Relaxed structures: ZrTa2Al4

One point defect at a time was put into ZrTa2Al4: Zr-on-Al antisite; Al-on-Zr antisite; Ta vacancy. The perfect cell has 28 atoms. Its lattice was held, and the atoms relaxed.

A neutral Zr-on-Al antisite in ZrTa2Al4 (I4/mmm), 28-atom cell, relaxed in r2SCAN:
{"group": "Imm2", "cell": {"a": 9.504, "b": 10.797, "c": 9.504}, "sites": [["Al", "2a", 0, 0, 0.678], ["Al", "2b", 0, 0.5, 0.3108], ["Al", "2b", 0, 0.5, 0.6952], ["Al", "4c", 0.1974, 0.5, 0.5045], ["Al", "4c", 0.2007, 0, 0.4994], ["Al", "4d", 0, 0.2506, 0.8072], ["Al", "4d", 0, 0.2564, 0.1968], ["Al", "8e", 0.1948, 0.2506, 0.0028], ["Ta", "8e", 0.2459, 0.3719, 0.7535], ["Ta", "8e", 0.2473, 0.1227, 0.754], ["Zr", "2a", 0, 0, 0.2853], ["Zr", "2a", 0, 0, 0.9735], ["Zr", "2b", 0, 0.5, 0.0027], ["Zr", "4d", 0, 0.2479, 0.4987]]}

A neutral Zr-on-Al antisite in ZrTa2Al4 (I4/mmm), 28-atom cell, relaxed in PBEsol:
{"group": "Imm2", "cell": {"a": 9.464, "b": 10.761, "c": 9.464}, "sites": [["Al", "2a", 0, 0, 0.6805], ["Al", "2b", 0, 0.5, 0.3095], ["Al", "2b", 0, 0.5, 0.6969], ["Al", "4c", 0.1976, 0.5, 0.5042], ["Al", "4c", 0.2005, 0, 0.4997], ["Al", "4d", 0, 0.2508, 0.806], ["Al", "4d", 0, 0.2566, 0.1976], ["Al", "8e", 0.1957, 0.2508, 0.0026], ["Ta", "8e", 0.247, 0.3721, 0.7533], ["Ta", "8e", 0.2475, 0.1229, 0.7538], ["Zr", "2a", 0, 0, 0.2844], ["Zr", "2a", 0, 0, 0.9752], ["Zr", "2b", 0, 0.5, 0.0028], ["Zr", "4d", 0, 0.2465, 0.4985]]}

A neutral Zr-on-Al antisite in ZrTa2Al4 (I4/mmm), 28-atom cell, relaxed in r2SCAN+SOC:
{"group": "Imm2", "cell": {"a": 9.497, "b": 10.809, "c": 9.497}, "sites": [["Al", "2a", 0, 0, 0.6782], ["Al", "2b", 0, 0.5, 0.3106], ["Al", "2b", 0, 0.5, 0.6954], ["Al", "4c", 0.1975, 0.5, 0.5044], ["Al", "4c", 0.2008, 0, 0.4994], ["Al", "4d", 0, 0.2504, 0.8071], ["Al", "4d", 0, 0.2563, 0.197], ["Al", "8e", 0.1948, 0.2506, 0.0028], ["Ta", "8e", 0.2458, 0.372, 0.7534], ["Ta", "8e", 0.2473, 0.1228, 0.7539], ["Zr", "2a", 0, 0, 0.2851], ["Zr", "2a", 0, 0, 0.9736], ["Zr", "2b", 0, 0.5, 0.0029], ["Zr", "4d", 0, 0.248, 0.4989]]}

A neutral Al-on-Zr antisite in ZrTa2Al4 (I4/mmm), 28-atom cell, relaxed in r2SCAN:
{"group": "Imm2", "cell": {"a": 9.504, "b": 10.797, "c": 9.504}, "sites": [["Al", "2a", 0, 0, 0.0316], ["Al", "2a", 0, 0, 0.3105], ["Al", "2a", 0, 0, 0.7093], ["Al", "2b", 0, 0.5, 0.3051], ["Al", "2b", 0, 0.5, 0.6857], ["Al", "4c", 0.1927, 0, 0.499], ["Al", "4c", 0.2032, 0.5, 0.4943], ["Al", "4d", 0, 0.2571, 0.1919], ["Al", "4d", 0, 0.2579, 0.7979], ["Al", "8e", 0.1963, 0.2568, 0.9951], ["Ta", "8e", 0.2472, 0.1244, 0.2444], ["Ta", "8e", 0.249, 0.3746, 0.2454], ["Zr", "2b", 0, 0.5, 0.9961], ["Zr", "4d", 0, 0.2503, 0.4954]]}

A neutral Al-on-Zr antisite in ZrTa2Al4 (I4/mmm), 28-atom cell, relaxed in PBEsol:
{"group": "Imm2", "cell": {"a": 9.464, "b": 10.761, "c": 9.464}, "sites": [["Al", "2a", 0, 0, 0.0302], ["Al", "2a", 0, 0, 0.3103], ["Al", "2a", 0, 0, 0.7098], ["Al", "2b", 0, 0.5, 0.3038], ["Al", "2b", 0, 0.5, 0.6871], ["Al", "4c", 0.1938, 0, 0.4991], ["Al", "4c", 0.203, 0.5, 0.4944], ["Al", "4d", 0, 0.2568, 0.1928], ["Al", "4d", 0, 0.2575, 0.797], ["Al", "8e", 0.1973, 0.2566, 0.9951], ["Ta", "8e", 0.2475, 0.1244, 0.2446], ["Ta", "8e", 0.2489, 0.3746, 0.2454], ["Zr", "2b", 0, 0.5, 0.9961], ["Zr", "4d", 0, 0.2504, 0.4953]]}

A neutral Al-on-Zr antisite in ZrTa2Al4 (I4/mmm), 28-atom cell, relaxed in r2SCAN+SOC:
{"group": "Imm2", "cell": {"a": 9.497, "b": 10.809, "c": 9.497}, "sites": [["Al", "2a", 0, 0, 0.0317], ["Al", "2a", 0, 0, 0.3105], ["Al", "2a", 0, 0, 0.7096], ["Al", "2b", 0, 0.5, 0.305], ["Al", "2b", 0, 0.5, 0.6858], ["Al", "4c", 0.1929, 0, 0.4991], ["Al", "4c", 0.2035, 0.5, 0.4943], ["Al", "4d", 0, 0.2571, 0.192], ["Al", "4d", 0, 0.2579, 0.7978], ["Al", "8e", 0.1964, 0.2568, 0.995], ["Ta", "8e", 0.2472, 0.1243, 0.2444], ["Ta", "8e", 0.2491, 0.3746, 0.2454], ["Zr", "2b", 0, 0.5, 0.9961], ["Zr", "4d", 0, 0.2504, 0.4954]]}

A neutral Ta vacancy in ZrTa2Al4 (I4/mmm), 28-atom cell, relaxed in r2SCAN:
{"group": "I-42m", "cell": {"a": 9.504, "c": 10.797}, "sites": [["Al", "16j", 0.0511, 0.2463, 0.623], ["Al", "16j", 0.0573, 0.2511, 0.1258], ["Ta", "2a", 0, 0, 0], ["Ta", "4c", 0, 0.5, 0], ["Ta", "4d", 0, 0.5, 0.25], ["Ta", "4e", 0, 0, 0.2519], ["Zr", "8i", 0.2459, 0.2459, 0.871]]}

A neutral Ta vacancy in ZrTa2Al4 (I4/mmm), 28-atom cell, relaxed in PBEsol:
{"group": "I-42m", "cell": {"a": 9.464, "c": 10.761}, "sites": [["Al", "16j", 0.0496, 0.2454, 0.6224], ["Al", "16j", 0.057, 0.2514, 0.1257], ["Ta", "2a", 0, 0, 0], ["Ta", "4c", 0, 0.5, 0], ["Ta", "4d", 0, 0.5, 0.25], ["Ta", "4e", 0, 0, 0.2507], ["Zr", "8i", 0.2451, 0.2451, 0.8706]]}

A neutral Ta vacancy in ZrTa2Al4 (I4/mmm), 28-atom cell, relaxed in r2SCAN+SOC:
{"group": "I-42m", "cell": {"a": 9.497, "c": 10.809}, "sites": [["Al", "16j", 0.0511, 0.2463, 0.6229], ["Al", "16j", 0.0572, 0.2511, 0.1258], ["Ta", "2a", 0, 0, 0], ["Ta", "4c", 0, 0.5, 0], ["Ta", "4d", 0, 0.5, 0.25], ["Ta", "4e", 0, 0, 0.2521], ["Zr", "8i", 0.2459, 0.2459, 0.8708]]}
